Relaxed structures: SiO2

The outermost plane of O on both faces of a (001) film of SiO2 was replaced by S or Se. The film has 15 atoms in its cell. They relaxed, at the in-plane lattice that an earlier step gave it.

A (001) film of SiO2, about 9 Å thick, with S for the outermost O, relaxed in PBEsol (Quantum ESPRESSO):
15
Lattice="5.0367 0 0 0 5.0367 0 0 0 20.8508" pbc="T T F"
S 1.517 0.702 5.784
Si 1.043 4.392 7.096
O 4.596 3.855 7.455
O 2.029 3.671 8.166
Si 3.569 3.519 8.666
O 3.752 1.994 9.175
O 3.842 4.512 9.923
Si 4.031 1.005 10.425
O 0.525 1.195 10.928
O 3.043 1.285 11.676
Si 1.517 1.467 12.184
O 1.366 3.008 12.685
O 1.182 0.441 13.396
Si 0.645 3.994 13.755
S 4.335 3.52 15.067
